NbMo3Al4 (I4mm)

NbMo3Al4 was derived from MoAl (P4/nmm) by replacing 25% of the Mo by Nb in an ordered pattern.

Method
Our DFT code relaxed the cell in r2SCAN, with our DFT code's soft PAW datasets, plane waves to 500 eV, Gaussian smearing of 0.1 eV. A copy was also relaxed with the hybrid HSE06 (our DFT code), the machine-learned potential SevenNet-l3i5 and TM (VASP).

Computing times, on virtual CPUs of a shared Intel Xeon server
Method | k-points | One run
r2SCAN (our DFT code) | 8×8×8 | 1.7 min on 1 CPU
TM (VASP) | 8×8×8 | not given
r2SCAN+SOC (our DFT code) | 8×8×8 | 4 min on 1 CPU
HSE06 (our DFT code) | 7×7×7 | 2.1 min on 4 CPUs
SevenNet-l3i5 | n/a | 1 s on 1 CPU
One run is the wall time to compute the 8-atom cell from scratch, at fixed geometry with those k-points, plus any analysis of its bands, orbitals and charges, which differs between methods.

HSE06 tends to make a metal's bands too wide and its moments too large, so a GGA is often nearer to measurement. TM is Tao and Mo's meta-GGA, which comes from an expansion of the density matrix. The density of states is a broadened average over interpolated bands, and can be 20% or more from the value at the Fermi level itself.

Structure
The crystal is tetragonal, I4mm (No. 107), with a = 4.632 Å, c = 11.718 Å. Its sites are Al 2a (0, 0, 0.0639), 2a (0, 0, 0.5625), 4b (0, 1/2, 0.4397); Nb 2a (0, 0, 0.8056); Mo 2a (0, 0, 0.3055), 4b (0, 1/2, 0.1915).

Properties
Property | r2SCAN | HSE06 | SevenNet-l3i5 | TM
Formation energy (eV/atom) | −0.226 | −0.232 | −0.227 | −0.201
Volume per atom (Å³) | 15.71 | 15.61 | 15.74 | 15.58
Bulk modulus (GPa) | 167 | 172 | 157 | n/a
Density of states within 0.4 eV of E_F (states/eV per atom) | 0.61 | 0.48 | n/a | 0.66
Shear modulus (GPa) | 82 | 94 | 43 | n/a
Debye temperature from elasticity (K) | 473 | 504 | 345 | n/a

It has no band gap in r2SCAN, and the states at the Fermi level are mainly Mo d, Al p and Nb d. It has none in HSE06 either. RPA@r2SCAN in the program VASP has no result, as it didn't converge within the allowed steps.

Stability
At 0 K, PBEsol in our DFT code finds no imaginary vibration at the zone centre. Its r2SCAN energy of mixing from MoAl and NbAl in the P4/nmm structure is +11 meV/atom.